Orthorhombic In3AlSb3As from first principles

In3AlSb3As was derived from In3AlP3As (Pmmm; itself made from InP by substitution) by replacing P by Sb.

We optimised the atoms and lattice with plane-wave PBE in VASP, keeping the symmetry. For comparison we relaxed it with the machine-learned potential PET-MAD-S 1.6.

Computing times, on virtual CPUs of a shared server
Method | k-points | One run
PBE (VASP) | 9×6×4 | 3.4 min on 2 CPUs
r2SCAN+D3(BJ) (VASP) | 9×6×4 | 9.2 min on 2 CPUs
PET-MAD-S 1.6 | n/a | under 1 s on 1 CPU
One run is the wall time to compute the 8-atom cell from scratch, at fixed geometry with those k-points, plus any analysis of its bands, orbitals and charges, which differs between methods.

The density of states is a broadened average over interpolated bands, and can be 20% or more from the value at the Fermi level itself.

Property | Method and value
Formation energy (eV/atom) | PBE gives 0.012, PET-MAD-S 1.6 gives −0.042
Volume per atom (Å³) | PBE gives 26.50, PET-MAD-S 1.6 gives 25.68
Bulk modulus (GPa) | PET-MAD-S 1.6 gives 56
Density of states at E_F (states/eV per atom) | PBE gives 0.51

It has no band gap in PBE.

At 0 K, PET-MAD-S 1.6 finds no imaginary vibration in a supercell of 32 atoms.

Orthorhombic, Pmmm (No. 47), with a = 4.052 Å, b = 5.885 Å, c = 8.891 Å
Al 1f (1/2, 1/2, 0)
Sb 2r (0, 1/2, 0.225), 1b (1/2, 0, 0)
As 1d (1/2, 0, 1/2)
In 2q (0, 0, 0.274), 1h (1/2, 1/2, 1/2)